Relaxed structures: K2PdCl4

In K2PdCl4, one K atom in 8 was replaced by Na or Sr. All runs used one cell of 28 atoms, in which the atoms and the lattice relaxed.

K2PdCl4 (P4/mmm), relaxed in r2SCAN+rVV10:
{"group": "P4/mmm", "cell": {"a": 6.996, "c": 4.012}, "sites": [["Cl", "4j", 0.2341, 0.2341, 0], ["K", "2e", 0, 0.5, 0.5], ["Pd", "1a", 0, 0, 0]]}

Na substituting for K in K2PdCl4 (P4/mmm), 1 in 8, relaxed in r2SCAN:
{"group": "Fmmm", "cell": {"a": 13.987, "b": 14.178, "c": 16.139}, "sites": [["Cl", "32p", 0.1295, 0.1146, 0.3812], ["Cl", "32p", 0.1353, 0.1157, 0.1261], ["K", "4a", 0, 0, 0], ["K", "8e", 0.25, 0.25, 0], ["K", "8f", 0.25, 0.25, 0.25], ["K", "8i", 0, 0, 0.252], ["Na", "4b", 0, 0, 0.5], ["Pd", "16n", 0.2474, 0, 0.3777]]}

Na substituting for K in K2PdCl4 (P4/mmm), 1 in 8, relaxed in PBEsol:
{"group": "Fmmm", "cell": {"a": 13.828, "b": 14.013, "c": 16.152}, "sites": [["Cl", "32p", 0.1295, 0.1147, 0.3813], ["Cl", "32p", 0.1352, 0.1158, 0.1261], ["K", "4a", 0, 0, 0], ["K", "8e", 0.25, 0.25, 0], ["K", "8f", 0.25, 0.25, 0.25], ["K", "8i", 0, 0, 0.2523], ["Na", "4b", 0, 0, 0.5], ["Pd", "16n", 0.2475, 0, 0.3778]]}

Na substituting for K in K2PdCl4 (P4/mmm), 1 in 8, relaxed in r2SCAN+rVV10:
{"group": "Fmmm", "cell": {"a": 13.842, "b": 14.014, "c": 15.855}, "sites": [["Cl", "32p", 0.1285, 0.1157, 0.381], ["Cl", "32p", 0.134, 0.1169, 0.1259], ["K", "4a", 0, 0, 0], ["K", "8e", 0.25, 0.25, 0], ["K", "8f", 0.25, 0.25, 0.25], ["K", "8i", 0, 0, 0.2517], ["Na", "4b", 0, 0, 0.5], ["Pd", "16n", 0.2476, 0, 0.3777]]}

Sr substituting for K in K2PdCl4 (P4/mmm), 1 in 8, spin-polarized, relaxed in r2SCAN:
{"group": "Fmmm", "cell": {"a": 13.961, "b": 14.192, "c": 16.141}, "sites": [["Cl", "32p", 0.1246, 0.1158, 0.3832], ["Cl", "32p", 0.1359, 0.1173, 0.1258], ["K", "4a", 0, 0, 0], ["K", "8e", 0.25, 0.25, 0], ["K", "8f", 0.25, 0.25, 0.25], ["K", "8i", 0, 0, 0.246], ["Pd", "16n", 0.2456, 0, 0.3795], ["Sr", "4b", 0, 0, 0.5]]}

Sr substituting for K in K2PdCl4 (P4/mmm), 1 in 8, spin-polarized, relaxed in PBEsol (doubtful):
{"group": "Fmmm", "cell": {"a": 13.756, "b": 13.999, "c": 16.148}, "sites": [["Cl", "32p", 0.1241, 0.1159, 0.384], ["Cl", "32p", 0.1359, 0.1174, 0.1257], ["K", "4a", 0, 0, 0], ["K", "8e", 0.25, 0.25, 0], ["K", "8f", 0.25, 0.25, 0.25], ["K", "8i", 0, 0, 0.2464], ["Pd", "16n", 0.2452, 0, 0.3802], ["Sr", "4b", 0, 0, 0.5]]}

Sr substituting for K in K2PdCl4 (P4/mmm), 1 in 8, spin-polarized, relaxed in r2SCAN+rVV10:
{"group": "Fmmm", "cell": {"a": 13.834, "b": 14.01, "c": 15.866}, "sites": [["Cl", "32p", 0.1244, 0.1172, 0.382], ["Cl", "32p", 0.1342, 0.1186, 0.1255], ["K", "4a", 0, 0, 0], ["K", "8e", 0.25, 0.25, 0], ["K", "8f", 0.25, 0.25, 0.25], ["K", "8i", 0, 0, 0.246], ["Pd", "16n", 0.2463, 0, 0.3791], ["Sr", "4b", 0, 0, 0.5]]}
